Computed properties of Mg3BN3 (P63/m)

This crystal was built from Mg3BN3 (P63/mmc) by relaxing it anew from a structure of space group P63/m.

How was it computed?
We optimised the atoms and lattice with plane-wave r2SCAN in our DFT code, keeping the symmetry. We then ran the hybrid HSE06 (VASP) on the result. For comparison we relaxed it with PBEsol (VASP).

Computing times, on virtual CPUs of a shared AMD EPYC server
Method | k-points | One run
r2SCAN (our DFT code) | 5×5×6 | 24 s on 1 CPU
PBEsol (VASP) | 5×5×6 | not given
r2SCAN (our DFT code, second run) | 5×5×6 | 14 s on 1 CPU
HSE06 (VASP) | 3×3×3 | not given
DD-r2SCANH (our DFT code) | 3×3×3 | 39 s on 1 CPU
One run is the wall time to compute the 14-atom cell from scratch, at fixed geometry with those k-points, plus any analysis of its bands, orbitals and charges, which differs between methods. One run of DD-r2SCANH (our DFT code) leaves out the run for its permittivity.

What does the calculation predict?
Band gap (eV): r2SCAN gives 2.59, HSE06 gives 3.21, PBEsol gives 2.04
Formation energy (eV/atom): r2SCAN gives −1.012, PBEsol gives −0.971
Volume per atom (Å³): r2SCAN gives 10.08, PBEsol gives 10.08
Mean static permittivity: r2SCAN gives 12.0, PBEsol gives 12.3

In r2SCAN the gap is indirect; the valence edge is mainly N p; the conduction edge is mainly N s and Mg s.

What is known of its stability?
At 0 K, r2SCAN finds no imaginary vibration at the zone centre. In r2SCAN another structure, of space group P63/mmc, lies 24 meV/atom lower.

Where are the atoms?
The crystal is hexagonal (P63/m). Its primitive cell in fractional coordinates:
a, b, c = 6.036, 6.036, 4.473 Å; α, β, γ = 90°, 90°, 120°
B 0.3333 0.6667 0.25
B 0.6667 0.3333 0.75
N 0.0981 0.6915 0.25
N 0.9019 0.3085 0.75
N 0.4067 0.0981 0.75
N 0.5933 0.9019 0.25
N 0.3085 0.4067 0.25
N 0.6915 0.5933 0.75
Mg 0.3537 0.0777 0.25
Mg 0.6463 0.9223 0.75
Mg 0.276 0.3537 0.75
Mg 0.724 0.6463 0.25
Mg 0.9223 0.276 0.25
Mg 0.0777 0.724 0.75